Relaxed structures: NaBiTi2O6

The crystal structure of NaBiTi2O6 was changed from C2/c to P4mm or C2/m. The composition was held, and the atoms and the lattice relaxed within each structure's symmetry.

NaBiTi2O6 (C2/c), relaxed in PBEsol (our DFT code):
{"group": "C2/c", "cell": {"a": 10.864, "b": 9.829, "c": 6.157, "beta": 111.0}, "sites": [["Bi", "4e", 0, 0.4004, 0.25], ["Na", "4e", 0, 0.216, 0.75], ["O", "8f", 0.122, 0.2512, 0.1631], ["O", "8f", 0.1268, 0.3964, 0.6489], ["O", "8f", 0.1439, 0.0018, 0.4529], ["Ti", "8f", 0.1964, 0.0877, 0.2348]]}

NaBiTi2O6 (C2/c), relaxed in r2SCAN (our DFT code):
{"group": "C2/c", "cell": {"a": 11.008, "b": 9.82, "c": 6.161, "beta": 111.24}, "sites": [["Bi", "4e", 0, 0.3983, 0.25], ["Na", "4e", 0, 0.2141, 0.75], ["O", "8f", 0.1171, 0.2516, 0.1606], ["O", "8f", 0.1301, 0.3875, 0.6459], ["O", "8f", 0.147, 0.0003, 0.9529], ["Ti", "8f", 0.1968, 0.0898, 0.2359]]}

NaBiTi2O6 (C2/c), relaxed in optPBE-vdW (VASP):
{"group": "C2/c", "cell": {"a": 11.019, "b": 9.896, "c": 6.226, "beta": 110.91}, "sites": [["Bi", "4e", 0, 0.3997, 0.25], ["Na", "4e", 0, 0.2141, 0.75], ["O", "8f", 0.1236, 0.2521, 0.161], ["O", "8f", 0.1261, 0.3959, 0.6507], ["O", "8f", 0.1447, 0.0017, 0.4501], ["Ti", "8f", 0.1976, 0.088, 0.2324]]}

NaBiTi2O6 (C2/c), relaxed in HISS (our DFT code):
{"group": "C2/c", "cell": {"a": 11.162, "b": 9.888, "c": 6.118, "beta": 111.58}, "sites": [["Bi", "4e", 0, 0.3898, 0.25], ["Na", "4e", 0, 0.2152, 0.75], ["O", "8f", 0.1108, 0.2463, 0.1624], ["O", "8f", 0.1336, 0.3771, 0.6408], ["O", "8f", 0.1568, 0.0055, 0.9529], ["Ti", "8f", 0.1998, 0.0915, 0.2376]]}

NaBiTi2O6 (C2/c), relaxed in AM05 (SIESTA):
{"group": "C2/c", "cell": {"a": 10.846, "b": 9.871, "c": 6.177, "beta": 110.62}, "sites": [["Bi", "4e", 0, 0.4013, 0.25], ["Na", "4e", 0, 0.2155, 0.75], ["O", "8f", 0.1229, 0.4048, 0.6544], ["O", "8f", 0.1302, 0.2499, 0.1615], ["O", "8f", 0.1427, 0.0043, 0.451], ["Ti", "8f", 0.198, 0.0854, 0.2315]]}

NaBiTi2O6 (P4mm), relaxed in HISS (our DFT code):
{"group": "P4mm", "cell": {"a": 5.319, "c": 4.432}, "sites": [["Bi", "1b", 0.5, 0.5, 0.032], ["Na", "1a", 0, 0, 0.9976], ["O", "2c", 0, 0.5, 0.8221], ["O", "4d", 0.258, 0.258, 0.3235], ["Ti", "2c", 0, 0.5, 0.4376]]}

NaBiTi2O6 (P4mm), relaxed in AM05 (SIESTA) (doubtful: it relaxed to a cell whose proportions differ from the given one's by over 8%):
{"group": "P4mm", "cell": {"a": 5.43, "c": 4.12}, "sites": [["Bi", "1b", 0.5, 0.5, 0.9903], ["Na", "1a", 0, 0, 0.9684], ["O", "2c", 0, 0.5, 0.8499], ["O", "4d", 0.2572, 0.2572, 0.3352], ["Ti", "2c", 0, 0.5, 0.4219]]}

NaBiTi2O6 (C2/m), relaxed in HSE06 (our DFT code):
{"group": "C2/m", "cell": {"a": 10.805, "b": 5.404, "c": 5.642, "beta": 111.68}, "sites": [["Bi", "2d", 0, 0.5, 0.5], ["Na", "2a", 0, 0, 0], ["O", "4i", 0.1633, 0.5, 0.3282], ["O", "8j", 0.1319, 0.25, 0.8452], ["Ti", "4i", 0.2283, 0.5, 0.0934]]}

NaBiTi2O6 (C2/m), relaxed in optPBE-vdW (VASP):
{"group": "C2/m", "cell": {"a": 10.884, "b": 5.474, "c": 5.663, "beta": 111.91}, "sites": [["Bi", "2d", 0, 0.5, 0.5], ["Na", "2a", 0, 0, 0], ["O", "4i", 0.1712, 0.5, 0.3446], ["O", "8j", 0.1294, 0.2495, 0.8495], ["Ti", "4i", 0.2301, 0.5, 0.0975]]}

NaBiTi2O6 (C2/m), relaxed in HISS (our DFT code):
{"group": "C2/m", "cell": {"a": 10.767, "b": 5.389, "c": 5.618, "beta": 111.59}, "sites": [["Bi", "2d", 0, 0.5, 0.5], ["Na", "2a", 0, 0, 0], ["O", "4i", 0.1631, 0.5, 0.3273], ["O", "8j", 0.1322, 0.2504, 0.8449], ["Ti", "4i", 0.2286, 0.5, 0.0937]]}

NaBiTi2O6 (C2/m), relaxed in AM05 (SIESTA):
{"group": "C2/m", "cell": {"a": 10.851, "b": 5.414, "c": 5.655, "beta": 111.99}, "sites": [["Bi", "2d", 0, 0.5, 0.5], ["Na", "2a", 0, 0, 0], ["O", "4i", 0.169, 0.5, 0.3388], ["O", "8j", 0.1305, 0.2491, 0.8494], ["Ti", "4i", 0.2289, 0.5, 0.096]]}
